Relaxed structures: La5Tl3

One point defect at a time was put into La5Tl3: La-on-Tl antisite (next to 8 La and 2 Tl); Tl interstitial. The perfect cell has 32 atoms. Its lattice was held, and the atoms relaxed.

La5Tl3 (C2/c), relaxed in PBEsol:
{"group": "C2/c", "cell": {"a": 14.124, "b": 12.666, "c": 6.249, "beta": 116.26}, "sites": [["La", "4e", 0, 0.4991, 0.75], ["La", "8f", 0.0863, 0.2214, 0.0867], ["La", "8f", 0.2214, 0.0863, 0.7218], ["Tl", "4e", 0, 0.0001, 0.75], ["Tl", "8f", 0.1611, 0.3389, 0.6601]]}

La5Tl3 (C2/c), relaxed in r2SCAN:
{"group": "C2/c", "cell": {"a": 14.362, "b": 12.83, "c": 6.453, "beta": 116.7}, "sites": [["La", "4e", 0, 0.4998, 0.25], ["La", "8f", 0.0887, 0.2183, 0.0886], ["La", "8f", 0.2183, 0.0887, 0.7179], ["Tl", "4e", 0, 0.0001, 0.75], ["Tl", "8f", 0.1596, 0.3404, 0.6602]]}

A neutral La-on-Tl antisite (next to 8 La and 2 Tl) in La5Tl3 (C2/c), 32-atom cell, relaxed in PBEsol:
32
Lattice="-6.3332 -6.3332 3.1243 -6.3332 6.3332 -3.1243 0 0 -12.4972" pbc="T T T"
Tl -6.335 6.321 -14.077
La -9.895 1.091 -12.482
Tl -4.276 2.017 -12.512
La -7.413 3.484 -12.475
La -6.314 -0.002 -10.938
Tl -4.31 -2.065 -9.369
La -9.79 -1.096 -9.373
Tl -8.367 2.041 -9.386
La -5.238 3.486 -9.443
La -7.435 -3.554 -9.333
La -2.839 1.073 -9.291
La -12.63 0 -7.811
La -6.328 0 -7.811
La -2.839 -1.073 -6.33
Tl -4.31 2.065 -6.252
La -7.435 3.554 -6.289
La -5.238 -3.486 -6.179
Tl -8.367 -2.041 -6.236
La -9.79 1.096 -6.248
La -6.314 0.002 -4.683
La -7.413 -3.484 -3.146
Tl -4.276 -2.017 -3.109
La -9.895 -1.091 -3.14
La -2.804 1.112 -3.124
Tl -8.39 2.034 -3.131
La -5.254 3.521 -3.134
La -6.364 0 -1.562
Tl -0.019 0 -1.562
Tl -6.335 -6.321 -1.545
La -5.254 -3.521 0.01
Tl -8.39 -2.034 0.006
La -2.804 -1.112 0

A neutral La-on-Tl antisite (next to 8 La and 2 Tl) in La5Tl3 (C2/c), 32-atom cell, relaxed in r2SCAN:
32
Lattice="-6.4152 -6.4152 3.2267 -6.4152 6.4152 -3.2267 0 0 -12.9067" pbc="T T T"
Tl -6.415 6.384 -14.501
La -10.071 1.116 -12.851
Tl -4.361 1.999 -12.902
La -7.539 3.527 -12.873
La -6.391 -0.079 -11.285
La -5.268 3.529 -9.761
La -9.931 -1.16 -9.666
Tl -8.448 2.037 -9.71
La -7.561 -3.666 -9.593
Tl -4.385 -2.095 -9.641
La -2.866 1.105 -9.59
La -12.787 0 -8.067
La -6.42 0 -8.067
La -2.866 -1.105 -6.543
La -9.931 1.16 -6.468
Tl -4.385 2.095 -6.492
La -7.561 3.666 -6.54
La -5.268 -3.529 -6.372
Tl -8.448 -2.037 -6.423
La -6.391 0.079 -4.848
La -7.539 -3.527 -3.26
La -10.071 -1.116 -3.282
Tl -4.361 -1.999 -3.231
La -2.788 1.148 -3.22
Tl -8.486 2.055 -3.229
La -5.293 3.625 -3.235
Tl -6.415 -6.384 -1.632
La -6.459 0 -1.613
Tl -0.017 0 -1.613
La -5.293 -3.625 0.008
Tl -8.486 -2.055 0.002
La -2.788 -1.148 -0.007

A neutral Tl interstitial in La5Tl3 (C2/c), 32-atom cell, relaxed in PBEsol:
33
Lattice="-6.3332 -6.3332 3.1243 -6.3332 6.3332 -3.1243 0 0 -12.4972" pbc="T T T"
La -7.522 3.378 -12.471
Tl -4.275 1.983 -12.439
La -9.888 0.817 -11.691
La -5.99 -0.49 -10.956
Tl -0.174 -0.118 -10.866
Tl -6.348 6.146 -10.934
La -2.888 1.006 -9.384
La -5.23 3.387 -9.381
La -7.34 -3.532 -9.332
La -9.891 -1.209 -9.324
Tl -8.313 2.124 -9.294
Tl -4.281 -2.017 -8.575
Tl -6.23 6.183 -7.839
La -6.492 0.108 -7.743
La -9.852 1.091 -6.375
Tl -8.438 -2.06 -6.284
Tl -4.366 2.105 -6.219
La -7.399 3.609 -6.23
La -2.708 -0.97 -6.086
La -5.422 -3.596 -5.876
La -6.362 -0.034 -4.734
La -7.58 -3.597 -3.448
Tl -8.376 2.083 -3.433
Tl -4.235 -1.826 -3.225
La -2.859 1.19 -3.146
La -5.284 3.508 -3.096
La -9.842 -0.959 -2.99
La -6.511 0.244 -1.443
La -5.77 -3.428 -1.015
La -2.815 -1.053 -0.148
Tl -8.481 -1.986 0.021
Tl -6.297 -6.229 1.566
Tl -4.235 -3.652 1.552

A neutral Tl interstitial in La5Tl3 (C2/c), 32-atom cell, relaxed in r2SCAN:
33
Lattice="-6.4152 -6.4152 3.2267 -6.4152 6.4152 -3.2267 0 0 -12.9067" pbc="T T T"
Tl -4.338 1.959 -12.841
La -7.573 3.488 -12.794
La -9.994 0.781 -11.953
La -6.129 -0.398 -11.324
Tl -6.451 6.323 -11.288
Tl -0.17 -0.131 -11.224
La -7.424 -3.641 -9.682
La -2.857 1.073 -9.731
La -5.299 3.516 -9.591
La -10.06 -1.307 -9.543
Tl -8.361 2.091 -9.526
Tl -4.332 -2.036 -9.085
Tl -6.415 6.358 -8.114
La -6.483 0.063 -7.96
La -10.021 1.077 -6.62
Tl -8.503 -2.087 -6.453
La -7.531 3.733 -6.494
La -2.785 -1.07 -6.385
Tl -4.455 2.16 -6.407
La -5.404 -3.622 -6.215
La -6.409 -0.039 -4.888
Tl -8.441 2.125 -3.725
La -7.733 -3.618 -3.436
Tl -4.339 -1.893 -3.339
La -5.336 3.591 -3.27
La -2.954 1.191 -3.174
La -10.039 -0.913 -3.095
La -6.751 0.347 -1.482
La -5.777 -3.426 -0.937
La -2.847 -1.128 -0.089
Tl -8.581 -2.037 0.034
Tl -6.434 -6.346 1.612
Tl -4.081 -3.948 1.601
